Magnetic moments of TbEu2Os (Pnma)

The starting structure is that of Tb3Os (Pnma), with the Tb on one of its sites replaced by Eu.

Method
VASP relaxed the atoms and the lattice in PBE+U, with PBE PAW potentials (Eu, Tb_3, Os), a 520 eV cutoff, Gaussian smearing of 0.1 eV, U = 6 eV on Eu f and 4×3×4 k-points along the computed cell's own vectors. The spins are collinear and spin–orbit coupling is left out, so no moment has an orbital part. An atom's moment is the part within a sphere round it, so the atoms' moments needn't add up to the cell's. In a test, a search of spin orders like the one below ended with antiparallel spins for three in four known antiferromagnets, and with parallel ones for seven in eight ferromagnets.

Computing times, on virtual CPUs of a shared Intel Xeon server
Method | k-points | Work | Runs | Total CPU time
PBE+U (VASP) | 4×3×4 | 1 cell of 16 atoms, relaxed | 5 | 58 h
A total includes any relaxation, mostly from another method's geometry, and further runs for band edges, spin states, other properties or references, whose cells and meshes can differ.

The 4f electrons of Tb are frozen in the core, as in Tb³⁺, so no computed moment includes theirs. By Hund's rules the free ion has 9 μB, from spin and orbit together, and a crystal's field can lower that. The PBE+U formation energy is against the pure elements, each relaxed by the same method, and has no fitted corrections. In a test on known compounds, such values lay typically 0.05 eV per atom from measured enthalpies, and over 0.18 in one case of ten.

Results
Net spin moment of the 16-atom cell, without the 4f electrons of Tb: PBE+U gives 57.80 μB
Formation energy: PBE+U gives 0.093 eV/atom
Volume: PBE+U gives 30.95 Å³ per atom

In PBE+U the state given has parallel spins, and no gap or one of under 0.1 eV. Its spins started with sizes of 7 μB on Eu. The crystal was first relaxed from a start with parallel spins, and two other patterns of signs were then tried at that geometry. The first state is the one given. The nearest other had antiparallel spins that don't cancel, with a net moment of 43.37 μB for this cell, and lay 6 meV per atom of Eu above it. So small a difference leaves the true order open. The relaxation kept the symmetry of the atoms and their starting spins. Any distortions of under 0.02 Å were then averaged out.

As the formation energy is positive, the crystal is unstable against its elements in this method.

Structure
The crystal is orthorhombic (Pnma). Its 16-atom cell in extended XYZ format, in Å:
16
Lattice="7.6666 0 0 0 9.8084 0 0 0 6.5863" pbc="T T T"
Eu 5.155 0.663 2.221
Eu 1.321 4.241 1.072
Eu 2.512 5.568 4.365
Eu 6.345 9.145 5.514
Eu 2.512 9.145 4.365
Eu 6.345 5.568 5.514
Eu 5.155 4.241 2.221
Eu 1.321 0.663 1.072
Tb 4.197 2.452 5.596
Tb 0.364 2.452 4.284
Tb 3.469 7.356 0.99
Tb 7.303 7.356 2.303
Os 6.705 2.452 0.051
Os 2.871 2.452 3.242
Os 0.962 7.356 6.535
Os 4.795 7.356 3.345

Spin moments in μB, without the 4f electrons of Tb, in the same order of atoms:
PBE+U: 6.76 6.76 6.76 6.76 6.76 6.76 6.76 6.76 0.07 0.07 0.07 0.07 −0.22 −0.22 −0.22 −0.22